Crystal record: ZrZn2Si (P4/mmm)

ZrZn2Si was built from TiZn2Si (P4/mmm) by replacing Ti by Zr.

The geometry is from r2SCAN (our DFT code, 500 eV cutoff) under symmetry constraints. Values from the hybrid HSE06 (our DFT code) follow a separate relaxation.

Computing times, on virtual CPUs of a shared Intel Xeon server
Method | k-points | One run
r2SCAN (our DFT code) | 9×9×9 | 34 s on 1 CPU
r2SCAN+D3(BJ)-ATM (our DFT code) | 9×9×9 | 14 s on 1 CPU
HSE06 (our DFT code) | 7×7×7 | 43 s on 2 CPUs
One run is the wall time to compute the 4-atom cell from scratch, at fixed geometry with those k-points, plus any analysis of its bands, orbitals and charges, which differs between methods.

The plasma energy is the unscreened one, from the bands' slopes on the Fermi surface, which was sampled on a fine grid of its own, and not on the k-mesh. It is not the plasmon's energy, which is shifted by transitions between bands. Among metals that have been measured, Drude fits to optical data mostly come within 10% of such values for simple and noble metals. They are up to about 40% lower for transition metals and their compounds, and lower still for strongly correlated ones. The mean over directions is a root mean square. The resistivity is only the part that phonons cause in a perfect, ordered crystal, by the Boltzmann equation with harmonic phonons and no thermal expansion. In tests, half of 74 compounds measured 1.1 to 2 times r2SCAN's value, or 1.2 to 2.1 times PBEsol's, in part from their defects. A quarter measured more, carbides often several times as much, and a few about a third less than was computed. The mean over directions is the inverse of the mean conductivity, and is near a polycrystal's value. HSE06 tends to make a metal's bands too wide and its moments too large, so a GGA is often nearer to measurement.

The crystal is tetragonal (P4/mmm). Its primitive cell in JSON:
{"lattice_angstrom": [[3.9084, 0.0, 0.0], [0.0, 3.9084, 0.0], [0.0, 0.0, 4.1283]], "species": ["Si", "Zr", "Zn", "Zn"], "fractional": [[0.5, 0.5, 0.0], [0.0, 0.0, 0.0], [0.0, 0.5, 0.5], [0.5, 0.0, 0.5]]}

Formation energy (eV/atom): r2SCAN gives −0.412, HSE06 gives −0.424
Volume per atom (Å³): r2SCAN gives 15.77, HSE06 gives 15.94
Resistivity from phonons at 300 K (mean over directions), in μΩ cm: r2SCAN gives 9.96
Drude plasma energy (mean over directions), in eV: r2SCAN gives 5.92

It has no band gap in r2SCAN. It has none in HSE06 either. VdW-DF2 in the program VASP disagrees on the formation energy, giving −0.210 eV/atom.

At 0 K, r2SCAN finds no imaginary vibration in a supercell of 192 atoms.